Relaxed structures: Fe2Pt3Ni3

One point defect at a time was put into Fe2Pt3Ni3: Fe vacancy; Ni vacancy (next to 4 Fe, 4 Ni and 4 Pt); Fe-on-Pt antisite (next to 4 Fe, 4 Ni and 4 Pt). The perfect cell has 32 atoms. Its lattice was held, and the atoms relaxed.

Fe2Pt3Ni3 (I4122), spin-polarized, relaxed in PBEsol:
{"group": "I4_122", "cell": {"a": 5.303, "c": 14.356}, "sites": [["Fe", "8f", 0.2345, 0.25, 0.625], ["Ni", "4b", 0, 0, 0.5], ["Ni", "8f", 0.2392, 0.75, 0.625], ["Pt", "4a", 0, 0, 0], ["Pt", "8c", 0, 0, 0.2474]]}

Fe2Pt3Ni3 (started in I4122), spin-polarized, relaxed in r2SCAN:
{"group": "F222", "cell": {"a": 7.569, "b": 7.569, "c": 14.442}, "sites": [["Fe", "16k", 0.2429, 0.007, 0.625], ["Ni", "4b", 0, 0, 0.5], ["Ni", "4d", 0.25, 0.25, 0.75], ["Ni", "16k", 0.0051, 0.2449, 0.625], ["Pt", "4a", 0, 0, 0], ["Pt", "4c", 0.25, 0.25, 0.25], ["Pt", "8g", 0, 0, 0.2479], ["Pt", "8h", 0.25, 0.25, 0.0021]]}

A neutral Fe vacancy in Fe2Pt3Ni3 (I4122), 32-atom cell, spin-polarized, relaxed in PBEsol:
31
Lattice="-5.3033 5.3033 0 -5.3033 -5.3033 0 2.6517 2.6517 7.1781" pbc="T T T"
Pt -7.935 -0.029 0.002
Pt -5.309 -0.005 0.028
Pt -5.304 2.652 0.028
Pt -5.325 -2.637 0.064
Ni -3.906 -1.326 1.795
Fe -1.397 -1.327 1.794
Fe -9.198 1.321 1.795
Fe -3.897 1.33 1.794
Ni -1.387 1.299 1.796
Ni -6.691 1.352 1.793
Ni -3.947 3.979 1.795
Pt -5.318 -0.011 3.526
Pt -5.31 -2.645 3.559
Pt -2.645 -2.64 3.634
Ni -7.957 0.004 3.59
Ni -2.65 0 3.589
Pt -0.008 -0.004 3.565
Pt -5.298 2.65 3.59
Pt -2.635 2.674 3.582
Ni -3.984 -1.262 5.382
Fe -1.314 -1.245 5.444
Ni -6.619 1.263 5.383
Fe -3.967 1.252 5.356
Ni -1.335 1.277 5.383
Ni -3.971 4.026 5.386
Fe -1.331 4.039 5.385
Fe -3.981 6.56 5.351
Pt 0.002 2.647 7.141
Pt -7.951 2.652 7.174
Ni -5.298 5.307 7.176
Ni -0.006 5.296 7.177

A neutral Fe vacancy in Fe2Pt3Ni3 (I4122), 32-atom cell, spin-polarized, relaxed in r2SCAN:
31
Lattice="-5.3521 5.3521 0 -5.3521 -5.3521 0 2.6761 2.6761 7.2211" pbc="T T T"
Ni -8.025 -2.675 -0.001
Pt -8.008 -0.027 0.005
Pt -5.361 -0.009 0.022
Ni -8.018 2.684 -0.001
Pt -5.355 2.676 0.022
Pt -5.351 5.348 0.002
Pt -5.37 -2.664 0.051
Ni -3.958 -1.338 1.806
Fe -1.409 -1.339 1.805
Fe -9.293 1.334 1.806
Ni -6.747 1.349 1.805
Fe -3.945 1.342 1.805
Ni -1.396 1.326 1.806
Ni -3.969 4.015 1.805
Pt -5.362 -2.665 3.583
Pt -2.67 -2.666 3.645
Ni -8.023 -0.003 3.607
Pt -5.364 -0.009 3.562
Ni -2.668 -0.006 3.614
Pt -0.007 -0.003 3.587
Pt -5.351 2.679 3.61
Pt -2.66 2.697 3.603
Ni -4.017 -1.279 5.416
Ni -6.684 1.277 5.415
Fe -4.005 1.272 5.385
Ni -1.343 1.287 5.416
Ni -4.009 4.066 5.415
Fe -1.346 4.066 5.42
Fe -4.021 6.634 5.382
Fe -1.325 -1.267 5.477
Pt 0.001 2.673 7.192

A neutral Ni vacancy (next to 4 Fe, 4 Ni and 4 Pt) in Fe2Pt3Ni3 (I4122), 32-atom cell, spin-polarized, relaxed in PBEsol:
{"group": "C222", "cell": {"a": 7.5, "b": 14.356, "c": 7.5}, "sites": [["Fe", "8l", 0.2379, 0.3774, 0.0078], ["Fe", "8l", 0.2434, 0.1254, 0.4917], ["Ni", "2d", 0, 0, 0.5], ["Ni", "4k", 0.25, 0.25, 0.2495], ["Ni", "8l", 0.0057, 0.3752, 0.2459], ["Ni", "8l", 0.0061, 0.1251, 0.2546], ["Pt", "2a", 0, 0, 0], ["Pt", "2c", 0, 0.5, 0.5], ["Pt", "4g", 0, 0.2481, 0], ["Pt", "4h", 0, 0.2514, 0.5], ["Pt", "4k", 0.25, 0.25, 0.7507], ["Pt", "8l", 0.2498, 0.497, 0.7499]]}

A neutral Ni vacancy (next to 4 Fe, 4 Ni and 4 Pt) in Fe2Pt3Ni3 (I4122), 32-atom cell, spin-polarized, relaxed in r2SCAN:
{"group": "C222", "cell": {"a": 7.569, "b": 14.442, "c": 7.569}, "sites": [["Fe", "8l", 0.2393, 0.3776, 0.0069], ["Fe", "8l", 0.2447, 0.1255, 0.4925], ["Ni", "2d", 0, 0, 0.5], ["Ni", "4k", 0.25, 0.25, 0.2497], ["Ni", "8l", 0.0053, 0.3754, 0.2474], ["Ni", "8l", 0.0059, 0.1256, 0.2535], ["Pt", "2a", 0, 0, 0], ["Pt", "2c", 0, 0.5, 0.5], ["Pt", "4g", 0, 0.2502, 0], ["Pt", "4h", 0, 0.2502, 0.5], ["Pt", "4k", 0.25, 0.25, 0.7507], ["Pt", "8l", 0.249, 0.0025, 0.7487]]}

A neutral Fe-on-Pt antisite (next to 4 Fe, 4 Ni and 4 Pt) in Fe2Pt3Ni3 (I4122), 32-atom cell, spin-polarized, relaxed in PBEsol:
{"group": "C222", "cell": {"a": 7.5, "b": 14.356, "c": 7.5}, "sites": [["Fe", "2d", 0, 0, 0.5], ["Fe", "8l", 0.007, 0.1239, 0.2483], ["Fe", "8l", 0.0078, 0.3754, 0.2565], ["Ni", "2a", 0, 0, 0], ["Ni", "2c", 0, 0.5, 0.5], ["Ni", "4k", 0.25, 0.25, 0.2506], ["Ni", "8l", 0.2449, 0.1244, 0.0054], ["Ni", "8l", 0.2487, 0.3752, 0.4949], ["Pt", "2b", 0, 0.5, 0], ["Pt", "4g", 0, 0.2518, 0], ["Pt", "4h", 0, 0.2482, 0.5], ["Pt", "4k", 0.25, 0.25, 0.7499], ["Pt", "8l", 0.2448, 0.0024, 0.7463]]}

A neutral Fe-on-Pt antisite (next to 4 Fe, 4 Ni and 4 Pt) in Fe2Pt3Ni3 (I4122), 32-atom cell, spin-polarized, relaxed in r2SCAN:
{"group": "C222", "cell": {"a": 7.569, "b": 14.442, "c": 7.569}, "sites": [["Fe", "2d", 0, 0, 0.5], ["Fe", "8l", 0.0065, 0.1247, 0.2456], ["Fe", "8l", 0.0071, 0.3754, 0.2571], ["Ni", "2a", 0, 0, 0], ["Ni", "2c", 0, 0.5, 0.5], ["Ni", "4k", 0.25, 0.25, 0.2506], ["Ni", "8l", 0.2451, 0.1245, 0.0051], ["Ni", "8l", 0.2478, 0.3751, 0.4954], ["Pt", "2b", 0, 0.5, 0], ["Pt", "4g", 0, 0.2521, 0], ["Pt", "4h", 0, 0.2469, 0.5], ["Pt", "4k", 0.25, 0.25, 0.7498], ["Pt", "8l", 0.2446, 0.002, 0.7469]]}
